Relaxed structures: Y3Se2

One point defect at a time was put into Y3Se2: Y vacancy (6-fold site); Y vacancy (3-fold site). The perfect cell has 35 atoms. Its lattice was held, and the atoms relaxed.

A neutral Y vacancy (6-fold site) in Y3Se2 (R-3m), 35-atom cell, relaxed in r2SCAN (VASP):
{"group": "R-3", "cell": {"a": 10.436, "c": 29.684}, "sites": [["Se", "6c", 0, 0, 0.3907], ["Se", "18f", 0.0473, 0.8114, 0.0573], ["Se", "18f", 0.0485, 0.8109, 0.2754], ["Y", "6c", 0, 0, 0.2134], ["Y", "18f", 0.0447, 0.8071, 0.4524], ["Y", "18f", 0.0473, 0.8108, 0.8821], ["Y", "18f", 0.0505, 0.8075, 0.6667]]}

A neutral Y vacancy (6-fold site) in Y3Se2 (R-3m), 35-atom cell, relaxed in PBEsol (VASP):
{"group": "R-3", "cell": {"a": 10.286, "c": 29.27}, "sites": [["Se", "6c", 0, 0, 0.3917], ["Se", "18f", 0.0465, 0.8145, 0.0569], ["Se", "18f", 0.049, 0.8109, 0.2747], ["Y", "6c", 0, 0, 0.2138], ["Y", "18f", 0.0429, 0.8049, 0.4519], ["Y", "18f", 0.0476, 0.8103, 0.8821], ["Y", "18f", 0.0498, 0.8082, 0.6667]]}

A neutral Y vacancy (3-fold site) in Y3Se2 (R-3m), 35-atom cell, relaxed in r2SCAN (VASP):
{"group": "R3", "cell": {"a": 10.436, "c": 29.684}, "sites": [["Se", "3a", 0, 0, 0.3919], ["Se", "3a", 0, 0, 0.6103], ["Se", "9b", 0.0462, 0.8102, 0.2745], ["Se", "9b", 0.0482, 0.809, 0.0583], ["Se", "9b", 0.1374, 0.4283, 0.6088], ["Se", "9b", 0.1446, 0.429, 0.3912], ["Y", "3a", 0, 0, 0.0006], ["Y", "3a", 0, 0, 0.7869], ["Y", "9b", 0.035, 0.8047, 0.8811], ["Y", "9b", 0.0485, 0.808, 0.6668], ["Y", "9b", 0.0506, 0.8131, 0.4534], ["Y", "9b", 0.1407, 0.4251, 0.7833], ["Y", "9b", 0.1453, 0.4309, 0.0002], ["Y", "9b", 0.1529, 0.4346, 0.2146]]}

A neutral Y vacancy (3-fold site) in Y3Se2 (R-3m), 35-atom cell, relaxed in PBEsol (VASP):
{"group": "R3", "cell": {"a": 10.286, "c": 29.27}, "sites": [["Se", "3a", 0, 0, 0.3926], ["Se", "3a", 0, 0, 0.6097], ["Se", "9b", 0.0455, 0.813, 0.2733], ["Se", "9b", 0.0481, 0.8091, 0.0592], ["Se", "9b", 0.1381, 0.4283, 0.6082], ["Se", "9b", 0.1448, 0.4299, 0.3916], ["Y", "3a", 0, 0, 0.0005], ["Y", "3a", 0, 0, 0.7863], ["Y", "9b", 0.0373, 0.805, 0.8816], ["Y", "9b", 0.0478, 0.807, 0.6665], ["Y", "9b", 0.051, 0.8131, 0.4528], ["Y", "9b", 0.1402, 0.4247, 0.7836], ["Y", "9b", 0.1446, 0.4303, 0.0004], ["Y", "9b", 0.1515, 0.4333, 0.2151]]}
